Relaxed structures: NiCu2O4

In NiCu2O4, every Cu atom was replaced by Ag or Au. Each began in the structure of NiCu2O4, and the atoms and the lattice relaxed within its symmetry.

NiCu2O4 (I41/a), unstable to distortion according to a learned potential, relaxed in PBE (VASP):
{"group": "I4_1/a", "origin": 2, "cell": {"a": 5.222, "c": 10.259}, "sites": [["Cu", "8c", 0, 0, 0], ["Ni", "4b", 0, 0.25, 0.625], ["O", "16f", 0.1976, 0.4561, 0.4001]]}

NiAg2O4 (I41/a), held on the lattice of NiCu2O4, relaxed in PBE (VASP):
{"group": "I4_1/a", "origin": 2, "cell": {"a": 5.222, "c": 10.26}, "sites": [["Ag", "8c", 0, 0, 0], ["Ni", "4b", 0, 0.25, 0.625], ["O", "16f", 0.1619, 0.4505, 0.4095]]}
